Relaxed structures: KCuSe

In KCuSe, a fraction x of the Se atoms was replaced by S. Every composition used one cell of 12 atoms with 4 of these sites, and the atoms and the lattice relaxed.

K4Cu4Se3S (Imm2), relaxed in PBEsol:
{"group": "Imm2", "cell": {"a": 4.067, "b": 19.196, "c": 7.048}, "sites": [["Cu", "2a", 0, 0, 0.3182], ["Cu", "2b", 0, 0.5, 0.3488], ["Cu", "4d", 0, 0.2497, 0.6666], ["K", "4d", 0, 0.1242, 0.0013], ["K", "4d", 0, 0.3767, 0.998], ["S", "2b", 0, 0.5, 0.6689], ["Se", "2a", 0, 0, 0.666], ["Se", "4d", 0, 0.2502, 0.3332]]}

K4Cu4Se3S (Imm2), relaxed in r2SCAN:
{"group": "Imm2", "cell": {"a": 4.108, "b": 19.239, "c": 7.12}, "sites": [["Cu", "2a", 0, 0, 0.3182], ["Cu", "2b", 0, 0.5, 0.3488], ["Cu", "4d", 0, 0.2497, 0.6665], ["K", "4d", 0, 0.1241, 0.0017], ["K", "4d", 0, 0.3767, 0.9978], ["S", "2b", 0, 0.5, 0.6687], ["Se", "2a", 0, 0, 0.6661], ["Se", "4d", 0, 0.2502, 0.3332]]}

K2Cu2SeS (C2/m), relaxed in PBEsol:
{"group": "C2/m", "cell": {"a": 20.363, "b": 4.013, "c": 6.963, "beta": 109.98}, "sites": [["Cu", "4i", 0.1247, 0, 0.8057], ["Cu", "4i", 0.1253, 0.5, 0.2766], ["K", "2a", 0, 0, 0], ["K", "2d", 0, 0.5, 0.5], ["K", "4i", 0.2493, 0.5, 0.7529], ["S", "4i", 0.1248, 0.5, 0.9555], ["Se", "4i", 0.1252, 0, 0.4595]]}

K2Cu2SeS (C2/m), relaxed in r2SCAN:
{"group": "C2/m", "cell": {"a": 20.426, "b": 4.054, "c": 7.034, "beta": 110.13}, "sites": [["Cu", "4i", 0.1247, 0, 0.8056], ["Cu", "4i", 0.1253, 0.5, 0.2766], ["K", "2a", 0, 0, 0], ["K", "2d", 0, 0.5, 0.5], ["K", "4i", 0.2493, 0.5, 0.7534], ["S", "4i", 0.1248, 0.5, 0.9556], ["Se", "4i", 0.1253, 0, 0.4594]]}

K2Cu2SeS (C2/m), relaxed in r2SCAN+D4:
{"group": "C2/m", "cell": {"a": 20.245, "b": 4.044, "c": 7.017, "beta": 110.26}, "sites": [["Cu", "4i", 0.1246, 0, 0.8053], ["Cu", "4i", 0.1254, 0.5, 0.2769], ["K", "2a", 0, 0, 0], ["K", "2d", 0, 0.5, 0.5], ["K", "4i", 0.2494, 0.5, 0.7539], ["S", "4i", 0.1247, 0.5, 0.9556], ["Se", "4i", 0.1253, 0, 0.4595]]}

K4Cu4SeS3 (Imm2), relaxed in PBEsol:
{"group": "Imm2", "cell": {"a": 3.968, "b": 19.033, "c": 6.876}, "sites": [["Cu", "2a", 0, 0, 0.6518], ["Cu", "2b", 0, 0.5, 0.681], ["Cu", "4d", 0, 0.2503, 0.3335], ["K", "4d", 0, 0.1262, 0.002], ["K", "4d", 0, 0.3732, 0.9986], ["S", "2a", 0, 0, 0.3305], ["S", "4d", 0, 0.2498, 0.6668], ["Se", "2b", 0, 0.5, 0.3348]]}

K4Cu4SeS3 (Imm2), relaxed in r2SCAN:
{"group": "Imm2", "cell": {"a": 4.008, "b": 19.072, "c": 6.949}, "sites": [["Cu", "2a", 0, 0, 0.6519], ["Cu", "2b", 0, 0.5, 0.6809], ["Cu", "4d", 0, 0.2504, 0.3335], ["K", "4d", 0, 0.1262, 0.0027], ["K", "4d", 0, 0.3732, 0.9978], ["S", "2a", 0, 0, 0.3309], ["S", "4d", 0, 0.2497, 0.6668], ["Se", "2b", 0, 0.5, 0.3347]]}

KCuS (Cmcm), relaxed in r2SCAN+D4:
{"group": "Cmcm", "cell": {"a": 3.95, "b": 6.84, "c": 9.404}, "sites": [["Cu", "4c", 0, 0.3333, 0.75], ["K", "4a", 0, 0, 0], ["S", "4c", 0, 0.3334, 0.25]]}
